Relaxed structures: InAlPSb

A uniaxial stress strained InAlPSb along [001]. Positive strain is tensile. Indices refer to the conventional cell of the ordered crystal (Pmm2). The atoms and the rest of the lattice relaxed, so that the only stress is the imposed one.

InAlPSb (Pmm2), -1% uniaxial strain along [001], relaxed in PBEsol (VASP):
{"group": "Pmm2", "cell": {"a": 4.219, "b": 4.287, "c": 5.948}, "sites": [["Al", "1a", 0, 0, 0.9733], ["In", "1d", 0.5, 0.5, 0.528], ["P", "1c", 0.5, 0, 0.7688], ["Sb", "1b", 0, 0.5, 0.2299]]}

InAlPSb (Pmm2), -2% uniaxial strain along [001], relaxed in PBEsol (VASP):
{"group": "Pmm2", "cell": {"a": 4.233, "b": 4.303, "c": 5.888}, "sites": [["Al", "1a", 0, 0, 0.973], ["In", "1d", 0.5, 0.5, 0.5283], ["P", "1c", 0.5, 0, 0.7691], ["Sb", "1b", 0, 0.5, 0.2295]]}

InAlPSb (Pmm2), -3% uniaxial strain along [001], relaxed in PBEsol (VASP):
{"group": "Pmm2", "cell": {"a": 4.248, "b": 4.319, "c": 5.828}, "sites": [["Al", "1a", 0, 0, 0.9727], ["In", "1d", 0.5, 0.5, 0.5288], ["P", "1c", 0.5, 0, 0.7695], ["Sb", "1b", 0, 0.5, 0.2291]]}

InAlPSb (Pmm2), -3% uniaxial strain along [001], other dimensions held, relaxed in PBEsol (VASP):
{"group": "Pmm2", "cell": {"a": 4.205, "b": 4.272, "c": 5.828}, "sites": [["Al", "1a", 0, 0, 0.9725], ["In", "1d", 0.5, 0.5, 0.5289], ["P", "1c", 0.5, 0, 0.7695], ["Sb", "1b", 0, 0.5, 0.2292]]}
